Relaxed structures: Ba2FeNbO6

The Fe and Nb atoms of Ba2FeNbO6 were arranged in different patterns on the sites that they share. All patterns used one cell of 20 atoms with 4 of these sites, and the atoms and the lattice relaxed.

Ba2FeNbO6 (P4/mmm), P4/mmm order with 33% unlike pairs, spin-polarized, relaxed in PBEsol (Quantum ESPRESSO):
{"group": "P4/mmm", "cell": {"a": 3.993, "c": 8.243}, "sites": [["Ba", "2g", 0, 0, 0.2298], ["Fe", "1c", 0.5, 0.5, 0], ["Nb", "1d", 0.5, 0.5, 0.5], ["O", "2e", 0, 0.5, 0.5], ["O", "2f", 0, 0.5, 0], ["O", "2h", 0.5, 0.5, 0.2618]]}

Ba2FeNbO6 (I4/mmm), spin-polarized, relaxed in PBEsol (Quantum ESPRESSO):
{"group": "I4/mmm", "cell": {"a": 5.717, "c": 8.078}, "sites": [["Ba", "4d", 0, 0.5, 0.25], ["Fe", "2b", 0, 0, 0.5], ["Nb", "2a", 0, 0, 0], ["O", "4e", 0, 0, 0.2471], ["O", "8h", 0.2468, 0.2468, 0]]}

Ba2FeNbO6 (P4/mmm), P4/mmm order with 67% unlike pairs, spin-polarized, relaxed in PBEsol (Quantum ESPRESSO):
{"group": "P4/mmm", "cell": {"a": 5.722, "c": 4.014}, "sites": [["Ba", "2e", 0, 0.5, 0.5], ["Fe", "1c", 0.5, 0.5, 0], ["Nb", "1a", 0, 0, 0], ["O", "1b", 0, 0, 0.5], ["O", "1d", 0.5, 0.5, 0.5], ["O", "4j", 0.2443, 0.2443, 0]]}
